Crystal record: Ti2AgB2 (Cmmm)

This crystal was built from Ti2CuB2 (Cmmm) by replacing Cu by Ag.

How was it computed?
r2SCAN: meta-GGA DFT (our DFT code), gave the structure
HSE06: hybrid DFT (our DFT code), relaxed for itself
PBEsol: plane-wave DFT (our DFT code), relaxed for itself

Computing times, on virtual CPUs of a shared Intel Xeon server
Method | k-points | One run
r2SCAN (our DFT code) | 13×13×11 | 3.2 min on 1 CPU
PBEsol (our DFT code) | 13×13×11 | 3.8 min on 1 CPU
r2SCAN+SOC (our DFT code) | 13×13×11 | 3.7 min on 2 CPUs
HSE06 (our DFT code) | 11×11×9 | 94 s on 6 CPUs
RPA@r2SCAN (VASP) | n/a | not given
One run is the wall time to compute the 5-atom cell from scratch, at fixed geometry with those k-points, plus any analysis of its bands, orbitals and charges, which differs between methods. The RPA's time for a cell covers about twenty starts of its program, on the primitive cell and several k-meshes, which count as one run.

HSE06 tends to make a metal's bands too wide and its moments too large, so a GGA is often nearer to measurement. The density of states is a broadened average over interpolated bands, and can be 20% or more from the value at the Fermi level itself.

What does the calculation predict?
Formation energy (eV/atom): r2SCAN gives −0.615, HSE06 gives −0.623, PBEsol gives −0.642
Volume per atom (Å³): r2SCAN gives 11.89, HSE06 gives 11.82, PBEsol gives 11.61
Bulk modulus (GPa): PBEsol gives 179
Density of states at E_F (states/eV per atom): r2SCAN gives 0.47, HSE06 gives 0.32, PBEsol gives 0.47
Shear modulus (GPa): PBEsol gives 108
Debye temperature from elasticity (K): PBEsol gives 596

It has no band gap in r2SCAN, and the states at the Fermi level are mainly Ti d. It has none in HSE06 either.

What is known of its stability?
At 0 K, r2SCAN finds no imaginary vibration at the zone centre. The RPA's numerical error is about 5 meV per atom in a crystal with a clear gap and 15 in one without, or at times three times that, so it doesn't resolve smaller differences. In RPA@r2SCAN (VASP), at the r2SCAN geometry, this crystal's formation energy from the elements is −0.560 eV/atom.

Where are the atoms?
data_Ti2AgB2
_symmetry_space_group_name_H-M 'Cmmm'
_symmetry_Int_Tables_number 65
_cell_length_a 3.028
_cell_length_b 11.893
_cell_length_c 3.302
_cell_angle_alpha 90
_cell_angle_beta 90
_cell_angle_gamma 90
loop_
_atom_site_label
_atom_site_fract_x
_atom_site_fract_y
_atom_site_fract_z
B1 0 0.2858 0.5
Ti1 0 0.1496 0
Ag1 0 0.5 0.5